Relaxed structures from a DFT study of Al on In's site in InN (P63mc)

They can include metastable forms and reference structures, such as a clean host or a free molecule. Learned potentials proposed many of the starting structures, and made any amorphous part.

A periodic cell (AlIn35N36), relaxed in r2SCAN:
72
Lattice="10.6423 0 0 5.3212 9.2165 0 0 0 11.4437" pbc="T T T"
Al 10.636 2.057 0.005
In 5.322 5.131 0
In 10.643 8.204 0.003
N 10.636 2.054 1.931
N 3.542 2.054 2.159
N 7.09 2.054 2.16
N 5.316 5.125 2.174
N 8.863 5.123 2.156
N 12.411 5.124 2.158
N 7.09 8.197 2.156
N 10.637 8.197 2.173
N 14.186 8.197 2.158
In 1.737 1.046 2.792
In 8.892 1.045 2.795
In 10.637 4.066 2.794
In 5.316 1.033 2.854
In 3.539 4.099 2.859
In 7.093 4.1 2.86
In 5.317 7.177 2.857
In 8.859 7.17 2.853
In 12.414 7.171 2.854
N 1.764 1.04 4.974
N 5.322 1.04 5.032
N 8.879 1.04 4.978
N 3.544 4.103 5.035
N 7.102 4.103 5.035
N 10.644 4.093 4.976
N 5.323 7.184 5.033
N 8.866 7.176 5.031
N 12.421 7.176 5.032
In 7.11 2.05 5.719
In 3.533 2.05 5.717
In 10.644 2.058 5.705
In 5.323 5.131 5.709
In 8.886 5.123 5.718
In 12.402 5.123 5.717
In 7.097 8.22 5.716
In 10.644 8.203 5.714
In 14.191 8.219 5.717
N 3.523 2.042 7.902
N 7.106 2.041 7.904
N 10.636 2.052 7.859
N 5.315 5.125 7.88
N 8.882 5.115 7.902
N 12.39 5.115 7.901
N 7.089 8.219 7.899
N 10.636 8.198 7.886
N 14.182 8.219 7.901
In 1.736 1.047 8.632
In 5.313 1.028 8.578
In 8.893 1.047 8.632
In 3.54 4.103 8.57
In 7.088 4.102 8.573
In 10.636 4.064 8.632
In 5.315 7.174 8.572
In 8.862 7.174 8.576
In 12.409 7.173 8.577
N 3.55 4.108 10.738
N 7.094 4.108 10.741
N 5.323 7.177 10.741
N 5.321 1.044 10.756
N 1.592 1.145 10.828
N 9.045 1.138 10.829
N 10.647 3.893 10.828
N 8.862 7.174 10.754
N 12.424 7.174 10.755
In 3.505 2.065 11.434
In 7.136 2.063 11.436
In 8.888 5.094 11.432
In 12.4 5.092 11.433
In 7.073 8.239 11.431
In 14.214 8.235 11.434

A periodic cell (AlIn35N36, charge +2), relaxed in r2SCAN:
72
Lattice="10.6423 0 0 5.3212 9.2165 0 0 0 11.4437" pbc="T T T"
In 5.325 5.08 0.027
In 8.871 5.17 0.004
In 12.41 5.159 0.005
In 10.648 8.184 0.023
In 3.716 2.17 0.084
In 6.955 2.172 0.077
Al 10.633 2.293 0.148
N 10.634 2.147 2.003
N 7.068 8.215 2.133
N 14.207 8.209 2.137
N 3.538 2.042 2.175
N 7.1 2.046 2.172
N 5.316 5.086 2.187
N 8.843 5.159 2.158
N 12.427 5.156 2.16
N 10.64 8.203 2.179
In 1.715 1.043 2.81
In 8.915 1.038 2.811
In 10.634 4.167 2.843
In 5.319 1.006 2.917
In 3.517 4.115 2.903
In 7.112 4.116 2.905
In 5.318 7.156 2.86
In 8.844 7.203 2.86
In 12.43 7.198 2.867
N 1.757 1.037 4.971
N 8.883 1.034 4.97
N 10.64 4.146 4.991
N 5.323 7.157 5.02
N 8.86 7.19 5.026
N 12.426 7.188 5.033
N 5.322 1.051 5.074
N 3.528 4.087 5.062
N 7.113 4.087 5.064
In 10.64 2.099 5.642
In 3.512 2.038 5.742
In 7.132 2.037 5.744
In 5.319 5.11 5.708
In 8.88 5.148 5.736
In 12.402 5.144 5.737
In 7.082 8.211 5.699
In 10.642 8.192 5.716
In 14.204 8.21 5.703
N 10.627 2.125 7.77
N 5.313 5.068 7.874
N 8.873 5.135 7.919
N 12.396 5.131 7.92
N 7.068 8.197 7.877
N 10.636 8.19 7.886
N 14.205 8.192 7.881
N 3.489 2.007 7.955
N 7.143 2.005 7.955
In 1.644 1.028 8.535
In 5.316 1.012 8.541
In 8.982 1.02 8.549
In 3.524 4.087 8.549
In 7.103 4.088 8.544
In 5.317 7.12 8.543
In 10.633 4.093 8.619
In 8.851 7.195 8.563
In 12.42 7.192 8.561
N 0.821 0.893 10.633
N 9.81 0.863 10.646
N 5.334 1.014 10.732
N 3.514 4.088 10.729
N 7.131 4.093 10.723
N 5.331 7.026 10.705
N 8.838 7.238 10.747
N 12.451 7.228 10.746
N 10.64 4.004 10.84
In 14.302 8.144 11.428
In 6.989 8.171 11.421

A periodic cell (AlIn35N36, charge +1, atomic moments summing to 0.6 μB), relaxed in r2SCAN:
72
Lattice="10.6423 0 0 5.3212 9.2165 0 0 0 11.4437" pbc="T T T"
In 3.637 2.092 0.034
In 7.059 2.088 0.026
In 5.327 5.059 0.025
In 12.42 5.146 0.004
In 8.863 5.158 0.003
In 10.645 8.192 0.018
Al 10.626 2.286 0.148
N 10.632 2.145 2.005
N 7.07 8.216 2.138
N 14.204 8.216 2.145
N 3.538 2.054 2.164
N 7.097 2.055 2.164
N 5.317 5.099 2.188
N 8.847 5.16 2.161
N 12.426 5.159 2.163
N 10.639 8.209 2.18
In 1.726 1.049 2.803
In 8.9 1.048 2.812
In 10.635 4.165 2.843
In 5.318 1.027 2.89
In 3.524 4.111 2.89
In 7.107 4.11 2.89
In 5.317 7.162 2.858
In 8.845 7.204 2.859
In 12.428 7.202 2.865
N 1.757 1.04 4.968
N 8.884 1.038 4.975
N 10.641 4.144 4.995
N 5.321 7.164 5.022
N 8.859 7.191 5.028
N 12.426 7.19 5.034
N 5.32 1.051 5.057
N 3.53 4.095 5.056
N 7.112 4.097 5.056
In 3.517 2.043 5.732
In 7.124 2.045 5.732
In 10.642 2.096 5.655
In 5.321 5.115 5.712
In 8.878 5.148 5.739
In 12.406 5.145 5.738
In 7.083 8.216 5.706
In 10.642 8.201 5.714
In 14.204 8.215 5.71
N 10.631 2.116 7.784
N 3.497 2.015 7.935
N 7.132 2.018 7.931
N 5.314 5.08 7.878
N 8.874 5.134 7.92
N 12.398 5.131 7.92
N 7.069 8.203 7.882
N 10.637 8.194 7.884
N 14.202 8.202 7.888
In 1.663 1.036 8.564
In 5.316 1.018 8.555
In 8.959 1.035 8.568
In 3.529 4.088 8.563
In 7.1 4.09 8.563
In 10.635 4.091 8.624
In 5.315 7.129 8.562
In 8.852 7.196 8.569
In 12.419 7.193 8.57
N 0.816 0.886 10.636
N 9.796 0.868 10.647
N 5.339 1.014 10.734
N 3.523 4.073 10.739
N 7.129 4.079 10.736
N 5.327 7.033 10.725
N 10.638 3.999 10.844
N 8.842 7.222 10.75
N 12.441 7.211 10.753
In 7.003 8.181 11.42
In 14.283 8.162 11.429

A periodic cell (AlIn69N70), relaxed in r2SCAN:
140
Lattice="10.6423 6.1444 -5.7219 3.5474 12.2887 5.7219 12.4161 -3.0722 5.7219" pbc="T T T"
N 10.643 8.193 -3.795
N 8.875 5.127 -3.57
N 12.415 5.124 -3.572
In 7.1 4.103 -2.883
In 10.644 4.093 -2.878
In 8.905 7.19 -2.926
In 12.381 7.187 -2.929
N 7.095 4.098 -0.711
N 10.647 4.09 -0.705
N 14.203 4.095 -0.702
N 17.782 4.105 -0.698
N 8.881 7.175 -0.745
N 12.403 7.175 -0.748
N 15.963 7.166 -0.712
N 10.641 10.225 -0.748
N 14.191 10.241 -0.712
N 12.414 13.314 -0.712
N 1.587 1.131 -0.631
In 3.485 2.049 -0.023
In 7.073 2.048 -0.023
In 10.642 2.042 -0.005
In 14.183 2.045 -0.003
In 5.317 5.118 -0.021
In 8.872 5.127 -0.031
In 12.421 5.129 -0.031
In 15.986 5.119 -0.016
In 19.576 5.124 -0.019
In 7.102 8.192 -0.031
In 10.642 8.192 -0.014
In 14.182 8.187 -0.034
In 17.739 8.188 -0.02
In 8.879 11.265 -0.031
In 12.408 11.261 -0.034
In 15.966 11.266 -0.023
In 14.187 14.341 -0.02
N 3.539 2.048 2.148
N 7.091 2.046 2.148
N 1.769 5.114 2.147
N 8.875 5.121 2.145
N 12.418 5.124 2.144
N 7.099 8.198 2.145
N 14.185 8.188 2.141
N 8.872 11.265 2.144
N 12.409 11.263 2.141
N 15.962 11.264 2.149
N 5.327 -1.027 2.159
N 10.657 2.034 2.173
N 14.169 2.033 2.174
N 17.735 2.047 2.154
N 5.323 5.121 2.151
N 15.963 5.116 2.158
N 19.52 5.123 2.152
N 10.643 8.193 2.155
N 17.732 8.189 2.152
N 21.287 8.19 2.15
N 19.514 11.263 2.152
N 10.638 14.339 2.158
N 14.184 14.335 2.152
N 17.737 14.341 2.152
In 5.313 1.025 2.838
In 8.865 1.025 2.843
In 15.962 1.024 2.843
In 3.548 4.097 2.838
In 7.098 4.097 2.837
In 10.649 4.091 2.84
In 14.185 4.089 2.842
In 17.745 4.098 2.839
In 23.057 7.129 2.793
In 5.323 7.171 2.837
In 8.867 7.168 2.845
In 12.416 7.167 2.849
In 15.958 7.168 2.846
In 19.508 7.172 2.844
In 7.093 10.249 2.84
In 10.641 10.242 2.849
In 14.185 10.238 2.832
In 17.737 10.239 2.839
In 21.288 10.238 2.845
In 8.859 13.313 2.842
In 12.412 13.309 2.846
In 15.962 13.314 2.839
In 19.507 13.311 2.849
In 17.736 16.389 2.845
In 12.413 0.985 2.897
N 8.871 1.023 5.012
N 15.96 1.022 5.011
N 7.099 4.093 5.009
N 10.657 4.059 5.015
N 14.174 4.055 5.016
N 17.739 4.095 5.011
N 5.321 7.173 5.009
N 8.864 7.165 5.017
N 12.417 7.164 5.023
N 15.956 7.161 5.023
N 19.508 7.175 5.017
N 3.549 10.243 5.012
N 10.639 10.243 5.023
N 14.185 10.237 5.003
N 17.738 10.237 5.009
N 7.071 10.271 5.015
N 21.291 10.252 5.02
N 8.826 13.319 5.016
N 12.406 13.31 5.023
N 15.961 13.315 5.008
N 19.512 13.313 5.025
N 23.089 13.347 5.023
N 10.83 -1.94 5.092
N 12.415 0.807 5.091
Al 12.416 -1.024 5.716
In 10.671 1.997 5.7
In 14.159 1.993 5.699
In 8.879 5.106 5.702
In 12.417 5.111 5.709
In 15.952 5.102 5.699
In 7.088 8.209 5.702
In 10.639 8.19 5.711
In 14.188 8.198 5.721
In 17.732 8.195 5.717
In 5.291 11.315 5.7
In 8.861 11.27 5.709
In 12.42 11.26 5.721
In 15.961 11.263 5.691
In 19.505 11.26 5.719
In 23.068 11.285 5.706
In 21.292 14.341 5.706
In 24.868 14.391 5.703
N 15.962 11.264 7.848
N 12.416 5.127 7.88
N 15.96 5.119 7.87
N 10.641 8.192 7.883
N 14.193 8.216 7.897
N 17.732 8.213 7.895
N 12.438 11.255 7.898
N 19.487 11.255 7.896
In 14.187 4.09 8.56
In 12.421 7.177 8.572
In 15.962 7.165 8.565
In 10.651 10.241 8.573
In 14.223 10.26 8.621
In 17.702 10.258 8.619

A periodic cell (AlIn35N36), relaxed in HSE06:
72
Lattice="10.6423 0 0 5.3212 9.2165 0 0 0 11.4437" pbc="T T T"
Al 10.638 2.056 0.007
In 10.643 8.204 0.001
N 10.636 2.053 1.945
N 3.542 2.055 2.159
N 7.089 2.054 2.158
N 5.316 5.125 2.17
N 8.862 5.125 2.158
N 12.412 5.124 2.159
N 7.089 8.196 2.158
N 10.637 8.197 2.171
N 14.185 8.197 2.159
In 1.742 1.045 2.794
In 8.888 1.044 2.796
In 10.636 4.071 2.795
In 5.315 1.032 2.854
In 3.54 4.101 2.859
In 7.091 4.1 2.858
In 5.315 7.176 2.857
In 8.86 7.172 2.854
In 12.413 7.171 2.855
N 1.763 1.04 4.977
N 5.322 1.039 5.031
N 8.879 1.04 4.979
N 3.544 4.104 5.033
N 7.1 4.104 5.032
N 10.642 4.094 4.978
N 5.322 7.184 5.032
N 8.866 7.176 5.032
N 12.42 7.176 5.032
In 3.534 2.05 5.715
In 7.109 2.051 5.715
In 10.643 2.059 5.705
In 5.322 5.131 5.711
In 8.883 5.122 5.717
In 12.403 5.122 5.716
In 7.095 8.219 5.716
In 10.643 8.204 5.715
In 14.191 8.219 5.716
N 3.525 2.041 7.899
N 7.106 2.041 7.9
N 10.636 2.052 7.86
N 5.316 5.125 7.882
N 8.882 5.115 7.901
N 12.392 5.116 7.9
N 7.091 8.219 7.901
N 10.636 8.197 7.888
N 14.183 8.217 7.9
In 1.737 1.048 8.629
In 5.315 1.029 8.579
In 8.892 1.046 8.628
In 3.54 4.1 8.571
In 7.09 4.1 8.572
In 10.638 4.064 8.629
In 5.315 7.175 8.572
In 8.862 7.173 8.579
In 12.41 7.174 8.579
N 3.55 4.109 10.74
N 7.095 4.109 10.741
N 5.323 7.178 10.741
N 5.32 1.043 10.756
N 1.601 1.139 10.824
N 9.038 1.133 10.824
N 10.646 3.903 10.825
N 8.862 7.175 10.757
N 12.424 7.173 10.757
In 3.506 2.066 11.434
In 7.135 2.064 11.433
In 5.323 5.132 11.44
In 8.887 5.094 11.434
In 12.401 5.091 11.435
In 7.072 8.237 11.434
In 14.214 8.235 11.434

A periodic cell (AlIn35N36, charge +2), relaxed in HSE06:
72
Lattice="10.6423 0 0 5.3212 9.2165 0 0 0 11.4437" pbc="T T T"
In 5.324 5.097 0.022
In 8.876 5.165 0.005
In 12.406 5.157 0.005
In 10.646 8.187 0.026
In 3.729 2.191 0.1
In 6.936 2.19 0.093
Al 10.635 2.279 0.14
N 10.635 2.139 2.003
N 7.069 8.213 2.134
N 14.206 8.208 2.136
N 3.54 2.047 2.178
N 7.096 2.049 2.176
N 5.316 5.092 2.181
N 8.844 5.157 2.158
N 12.428 5.153 2.159
N 10.639 8.207 2.181
In 1.719 1.041 2.808
In 8.911 1.037 2.809
In 10.634 4.16 2.837
In 5.318 1.004 2.924
In 3.522 4.122 2.907
In 7.109 4.122 2.907
In 5.318 7.16 2.864
In 8.846 7.2 2.861
In 12.428 7.196 2.864
N 1.761 1.038 4.969
N 8.88 1.034 4.969
N 10.641 4.144 4.987
N 5.323 7.158 5.02
N 8.863 7.188 5.027
N 12.423 7.186 5.03
N 5.322 1.048 5.076
N 3.531 4.09 5.061
N 7.111 4.089 5.061
In 10.64 2.097 5.639
In 3.515 2.041 5.741
In 7.129 2.04 5.742
In 5.321 5.111 5.712
In 8.879 5.145 5.735
In 12.404 5.142 5.735
In 7.084 8.209 5.697
In 10.643 8.193 5.723
In 14.202 8.207 5.699
N 10.63 2.12 7.767
N 5.315 5.07 7.878
N 8.875 5.133 7.918
N 12.396 5.128 7.918
N 7.07 8.193 7.874
N 10.637 8.192 7.895
N 14.203 8.189 7.876
N 3.487 2.006 7.953
N 7.144 2.004 7.954
In 1.643 1.022 8.527
In 5.316 1.015 8.544
In 8.984 1.016 8.537
In 3.524 4.085 8.547
In 7.105 4.086 8.546
In 5.316 7.123 8.54
In 10.634 4.089 8.615
In 8.851 7.192 8.568
In 12.421 7.188 8.565
N 0.822 0.878 10.623
N 9.811 0.854 10.63
N 5.33 1.026 10.744
N 3.516 4.092 10.731
N 7.128 4.096 10.728
N 5.327 7.037 10.703
N 10.641 4.001 10.836
N 8.838 7.235 10.753
N 12.449 7.227 10.751
In 14.3 8.149 11.428
In 6.986 8.165 11.423

A periodic cell (AlIn35N36, charge +1, net moment 1 μB), relaxed in HSE06:
72
Lattice="10.6423 0 0 5.3212 9.2165 0 0 0 11.4437" pbc="T T T"
In 7.033 2.108 0.045
In 5.326 5.075 0.024
In 12.415 5.143 0.006
In 8.866 5.152 0.004
In 10.644 8.189 0.018
In 3.666 2.119 0.054
Al 10.628 2.275 0.142
N 10.634 2.139 2.008
N 7.071 8.215 2.139
N 14.203 8.214 2.144
N 3.543 2.059 2.173
N 7.093 2.059 2.173
N 5.317 5.105 2.186
N 8.847 5.159 2.162
N 12.426 5.156 2.164
N 10.637 8.209 2.179
In 1.73 1.048 2.803
In 8.898 1.046 2.808
In 10.635 4.16 2.838
In 5.319 1.021 2.899
In 3.528 4.119 2.894
In 7.104 4.117 2.893
In 5.316 7.166 2.862
In 8.847 7.202 2.86
In 12.425 7.2 2.862
N 1.761 1.042 4.968
N 8.88 1.039 4.972
N 10.641 4.143 4.991
N 5.321 7.166 5.024
N 8.862 7.191 5.029
N 12.422 7.189 5.031
N 5.321 1.049 5.061
N 3.533 4.097 5.056
N 7.109 4.098 5.056
In 10.641 2.095 5.647
In 3.52 2.046 5.734
In 7.122 2.048 5.734
In 5.321 5.118 5.715
In 8.876 5.146 5.736
In 12.407 5.144 5.736
In 7.084 8.215 5.702
In 10.642 8.202 5.719
In 14.2 8.213 5.705
N 10.634 2.115 7.776
N 3.492 2.013 7.938
N 7.138 2.016 7.934
N 5.315 5.082 7.882
N 8.875 5.133 7.918
N 12.397 5.129 7.919
N 7.071 8.198 7.878
N 10.636 8.194 7.889
N 14.2 8.196 7.881
In 1.656 1.028 8.553
In 5.316 1.019 8.553
In 8.969 1.028 8.555
In 3.529 4.086 8.562
In 7.102 4.088 8.563
In 10.634 4.087 8.619
In 5.315 7.133 8.561
In 8.852 7.193 8.573
In 12.418 7.19 8.571
N 0.82 0.876 10.627
N 9.798 0.86 10.635
N 5.336 1.017 10.738
N 3.525 4.08 10.741
N 7.124 4.084 10.739
N 5.322 7.039 10.723
N 10.639 3.997 10.84
N 8.838 7.219 10.755
N 12.443 7.209 10.754
In 6.995 8.175 11.422
In 14.285 8.164 11.429

A periodic cell (AlIn35N36), relaxed in DD-RSH-CAM:
72
Lattice="10.6423 0 0 5.3212 9.2165 0 0 0 11.4437" pbc="T T T"
Al 10.638 2.056 0.007
In 10.643 8.204 0.001
N 10.636 2.053 1.942
N 3.542 2.055 2.159
N 7.089 2.054 2.158
N 5.316 5.125 2.17
N 8.861 5.125 2.158
N 12.412 5.124 2.159
N 7.088 8.196 2.158
N 10.637 8.197 2.171
N 14.185 8.196 2.159
In 1.741 1.045 2.791
In 8.889 1.044 2.793
In 10.636 4.07 2.793
In 5.315 1.032 2.854
In 3.54 4.101 2.859
In 7.091 4.1 2.857
In 5.315 7.175 2.857
In 8.86 7.172 2.854
In 12.413 7.171 2.854
N 1.763 1.04 4.976
N 5.322 1.039 5.032
N 8.88 1.04 4.977
N 3.544 4.104 5.034
N 7.101 4.104 5.033
N 10.643 4.094 4.977
N 5.322 7.184 5.032
N 8.866 7.176 5.032
N 12.421 7.176 5.033
In 3.534 2.05 5.714
In 7.11 2.051 5.715
In 10.643 2.059 5.704
In 5.322 5.131 5.711
In 8.883 5.122 5.716
In 12.403 5.122 5.715
In 7.096 8.22 5.715
In 10.643 8.204 5.715
In 14.191 8.219 5.715
N 3.524 2.041 7.9
N 7.107 2.041 7.901
N 10.635 2.051 7.859
N 5.315 5.125 7.882
N 8.883 5.115 7.902
N 12.391 5.116 7.901
N 7.09 8.219 7.901
N 10.636 8.197 7.889
N 14.182 8.217 7.901
In 1.736 1.049 8.629
In 5.315 1.029 8.579
In 8.893 1.047 8.629
In 3.54 4.1 8.571
In 7.09 4.1 8.572
In 10.637 4.062 8.63
In 5.315 7.175 8.572
In 8.862 7.173 8.579
In 12.41 7.173 8.579
N 3.551 4.109 10.74
N 7.095 4.109 10.741
N 5.323 7.178 10.742
N 5.32 1.044 10.757
N 1.599 1.141 10.825
N 9.04 1.134 10.826
N 10.646 3.9 10.826
N 8.861 7.175 10.758
N 12.425 7.173 10.758
In 3.505 2.067 11.434
In 7.136 2.065 11.433
In 5.323 5.132 11.44
In 8.887 5.093 11.434
In 12.401 5.09 11.435
In 7.071 8.238 11.434
In 14.216 8.236 11.434

A periodic cell (AlIn35N36, charge +2), relaxed in DD-RSH-CAM:
72
Lattice="10.6423 0 0 5.3212 9.2165 0 0 0 11.4437" pbc="T T T"
In 5.324 5.099 0.022
In 8.877 5.162 0.005
In 12.406 5.154 0.006
In 10.646 8.187 0.026
In 3.725 2.189 0.099
In 6.94 2.188 0.092
Al 10.635 2.276 0.138
N 10.635 2.14 1.998
N 7.069 8.213 2.135
N 14.206 8.208 2.137
N 3.54 2.048 2.18
N 7.095 2.05 2.177
N 5.316 5.092 2.182
N 8.843 5.157 2.159
N 12.428 5.153 2.16
N 10.639 8.207 2.182
In 1.719 1.042 2.805
In 8.911 1.038 2.805
In 10.634 4.16 2.834
In 5.318 1.005 2.924
In 3.522 4.122 2.907
In 7.108 4.122 2.907
In 5.317 7.16 2.864
In 8.846 7.2 2.861
In 12.428 7.196 2.864
N 1.761 1.038 4.967
N 8.881 1.035 4.967
N 10.641 4.144 4.985
N 5.323 7.159 5.021
N 8.863 7.189 5.028
N 12.423 7.186 5.03
N 5.322 1.048 5.077
N 3.531 4.09 5.062
N 7.112 4.09 5.062
In 10.64 2.097 5.636
In 3.515 2.041 5.74
In 7.129 2.041 5.742
In 5.321 5.112 5.713
In 8.88 5.145 5.736
In 12.403 5.142 5.735
In 7.084 8.209 5.697
In 10.643 8.193 5.723
In 14.202 8.208 5.699
N 10.63 2.121 7.764
N 5.314 5.069 7.879
N 8.875 5.132 7.92
N 12.395 5.128 7.919
N 7.07 8.193 7.874
N 10.636 8.191 7.896
N 14.202 8.19 7.876
N 3.487 2.005 7.953
N 7.144 2.004 7.954
In 1.641 1.023 8.526
In 5.316 1.015 8.544
In 8.987 1.017 8.537
In 3.524 4.085 8.548
In 7.105 4.085 8.547
In 5.316 7.123 8.54
In 10.634 4.086 8.616
In 8.85 7.192 8.568
In 12.421 7.188 8.566
N 0.822 0.881 10.623
N 9.811 0.856 10.631
N 5.33 1.026 10.744
N 3.518 4.094 10.732
N 7.127 4.097 10.729
N 5.327 7.039 10.703
N 10.642 3.996 10.839
N 8.838 7.234 10.754
N 12.449 7.227 10.753
In 6.984 8.167 11.424
In 14.302 8.15 11.428

A periodic cell (AlIn35N36, charge +1, net moment 1 μB), relaxed in DD-RSH-CAM:
72
Lattice="10.6423 0 0 5.3212 9.2165 0 0 0 11.4437" pbc="T T T"
In 5.327 5.075 0.024
In 12.414 5.142 0.006
In 8.868 5.153 0.004
In 10.644 8.188 0.018
In 3.674 2.126 0.059
In 7.025 2.118 0.05
Al 10.626 2.273 0.141
N 10.634 2.139 2.003
N 7.071 8.214 2.139
N 14.203 8.213 2.144
N 3.543 2.058 2.175
N 7.094 2.058 2.175
N 5.318 5.104 2.186
N 8.846 5.159 2.162
N 12.426 5.156 2.164
N 10.637 8.209 2.179
In 1.729 1.047 2.802
In 8.9 1.046 2.808
In 10.634 4.16 2.835
In 5.319 1.02 2.901
In 3.528 4.119 2.895
In 7.104 4.118 2.894
In 5.316 7.165 2.862
In 8.847 7.202 2.859
In 12.425 7.199 2.862
N 1.761 1.042 4.968
N 8.88 1.039 4.972
N 10.641 4.144 4.989
N 5.321 7.166 5.024
N 8.862 7.191 5.029
N 12.422 7.189 5.032
N 5.321 1.05 5.063
N 3.533 4.096 5.058
N 7.11 4.097 5.057
In 10.642 2.095 5.644
In 3.52 2.046 5.735
In 7.123 2.047 5.735
In 5.322 5.117 5.715
In 8.877 5.146 5.735
In 12.407 5.144 5.735
In 7.084 8.215 5.701
In 10.642 8.201 5.719
In 14.2 8.213 5.704
N 10.634 2.118 7.771
N 3.49 2.012 7.941
N 7.14 2.015 7.938
N 5.315 5.08 7.882
N 8.876 5.133 7.918
N 12.396 5.129 7.919
N 7.071 8.197 7.878
N 10.636 8.193 7.89
N 14.201 8.195 7.881
In 1.651 1.028 8.55
In 5.316 1.018 8.552
In 8.975 1.027 8.55
In 3.528 4.086 8.56
In 7.103 4.089 8.561
In 10.634 4.087 8.62
In 5.315 7.132 8.559
In 8.851 7.193 8.572
In 12.419 7.189 8.57
N 0.817 0.879 10.627
N 9.795 0.863 10.636
N 5.338 1.016 10.738
N 3.525 4.082 10.74
N 7.125 4.086 10.737
N 5.323 7.037 10.72
N 10.639 3.993 10.841
N 8.836 7.221 10.755
N 12.444 7.21 10.755
In 6.99 8.174 11.422
In 14.29 8.16 11.43
